Relaxed structures: Ba2N2H

In Ba2N2H, every Ba atom was replaced by Ca or Sr. Each began in the structure of Ba2N2H, and the atoms and the lattice relaxed within its symmetry.

Ba2N2H (C2/c), relaxed in HISS (our DFT code):
{"group": "C2/c", "cell": {"a": 14.204, "b": 4.232, "c": 7.077, "beta": 103.8}, "sites": [["Ba", "8f", 0.1335, 0.2095, 0.6485], ["H", "4e", 0, 0.2665, 0.25], ["N", "8f", 0.2232, 0.3533, 0.0249]]}

Ba2N2H (C2/c), relaxed in AM05 (SIESTA):
{"group": "C2/c", "cell": {"a": 14.127, "b": 4.189, "c": 7.07, "beta": 103.54}, "sites": [["Ba", "8f", 0.1322, 0.198, 0.6463], ["H", "4e", 0, 0.2852, 0.25], ["N", "8f", 0.2214, 0.3582, 0.0249]]}

Ca2N2H (C2/c), relaxed in PBEsol (our DFT code):
{"group": "C2/c", "cell": {"a": 12.233, "b": 4.057, "c": 6.096, "beta": 107.6}, "sites": [["Ca", "8f", 0.1376, 0.1804, 0.6122], ["H", "4e", 0, 0.0753, 0.25], ["N", "8f", 0.2191, 0.3734, 0.0156]]}

Ca2N2H (C2/c), relaxed in HISS (our DFT code):
{"group": "C2/c", "cell": {"a": 12.458, "b": 4.067, "c": 6.119, "beta": 108.18}, "sites": [["Ca", "8f", 0.1388, 0.188, 0.6228], ["H", "4e", 0, 0.0854, 0.25], ["N", "8f", 0.2181, 0.367, 0.0172]]}

Ca2N2H (C2/c), relaxed in HSE06 (our DFT code):
{"group": "C2/c", "cell": {"a": 12.453, "b": 4.076, "c": 6.132, "beta": 107.94}, "sites": [["Ca", "8f", 0.1386, 0.1861, 0.1201], ["H", "4e", 0, 0.0822, 0.75], ["N", "8f", 0.2184, 0.3688, 0.517]]}

Ca2N2H (C2/c), relaxed in AM05 (SIESTA):
{"group": "C2/c", "cell": {"a": 12.304, "b": 4.077, "c": 6.133, "beta": 107.58}, "sites": [["Ca", "8f", 0.1384, 0.1781, 0.1141], ["H", "4e", 0, 0.0783, 0.75], ["N", "8f", 0.218, 0.3751, 0.5154]]}

Sr2N2H (C2/c), relaxed in PBEsol (our DFT code):
{"group": "C2/c", "cell": {"a": 13.245, "b": 4.217, "c": 6.52, "beta": 106.56}, "sites": [["H", "4e", 0, 0.1086, 0.25], ["N", "8f", 0.2219, 0.3682, 0.0164], ["Sr", "8f", 0.137, 0.1835, 0.6158]]}

Sr2N2H (C2/c), relaxed in HISS (our DFT code):
{"group": "C2/c", "cell": {"a": 13.485, "b": 4.184, "c": 6.578, "beta": 107.01}, "sites": [["H", "4e", 0, 0.1317, 0.75], ["N", "8f", 0.2207, 0.3602, 0.52], ["Sr", "8f", 0.1379, 0.1945, 0.1299]]}

Sr2N2H (C2/c), relaxed in HSE06 (our DFT code):
{"group": "C2/c", "cell": {"a": 13.492, "b": 4.226, "c": 6.553, "beta": 106.71}, "sites": [["H", "4e", 0, 0.1211, 0.25], ["N", "8f", 0.2211, 0.3626, 0.0185], ["Sr", "8f", 0.1379, 0.1909, 0.6245]]}

Sr2N2H (C2/c), relaxed in AM05 (SIESTA):
{"group": "C2/c", "cell": {"a": 13.314, "b": 4.249, "c": 6.571, "beta": 106.61}, "sites": [["H", "4e", 0, 0.1117, 0.75], ["N", "8f", 0.2209, 0.3702, 0.5162], ["Sr", "8f", 0.138, 0.1809, 0.1176]]}

Ca2N2H (C2/c), held on the lattice of Ba2N2H, relaxed in r2SCAN (our DFT code):
{"group": "C2/c", "cell": {"a": 14.177, "b": 4.25, "c": 7.101, "beta": 103.31}, "sites": [["Ca", "8f", 0.1579, 0.1814, 0.1337], ["H", "4e", 0, 0.0328, 0.25], ["N", "8f", 0.2299, 0.3747, 0.5315]]}

Ca2N2H (C2/c), held on the lattice of Ba2N2H, relaxed in PBEsol (our DFT code):
{"group": "C2/c", "cell": {"a": 13.901, "b": 4.192, "c": 6.995, "beta": 103.14}, "sites": [["Ca", "8f", 0.1562, 0.179, 0.1314], ["H", "4e", 0, 0.0206, 0.25], ["N", "8f", 0.2292, 0.3752, 0.5313]]}

Ca2N2H (C2/c), held on the lattice of Ba2N2H, relaxed in HISS (our DFT code):
{"group": "C2/c", "cell": {"a": 14.201, "b": 4.232, "c": 7.079, "beta": 103.82}, "sites": [["Ca", "8f", 0.1544, 0.2343, 0.1755], ["H", "4e", 0, 0.0951, 0.25], ["N", "8f", 0.2249, 0.3629, 0.5283]]}

Ca2N2H (C2/c), held on the lattice of Ba2N2H, relaxed in HSE06 (our DFT code):
{"group": "C2/c", "cell": {"a": 14.244, "b": 4.227, "c": 7.11, "beta": 103.67}, "sites": [["Ca", "8f", 0.1545, 0.2342, 0.6753], ["H", "4e", 0, 0.1013, 0.75], ["N", "8f", 0.2249, 0.3635, 0.0288]]}

Ca2N2H (C2/c), held on the lattice of Ba2N2H, relaxed in AM05 (SIESTA):
{"group": "C2/c", "cell": {"a": 14.128, "b": 4.189, "c": 7.072, "beta": 103.54}, "sites": [["Ca", "8f", 0.1575, 0.1713, 0.1273], ["H", "4e", 0, 0.014, 0.25], ["N", "8f", 0.2294, 0.3772, 0.5343]]}
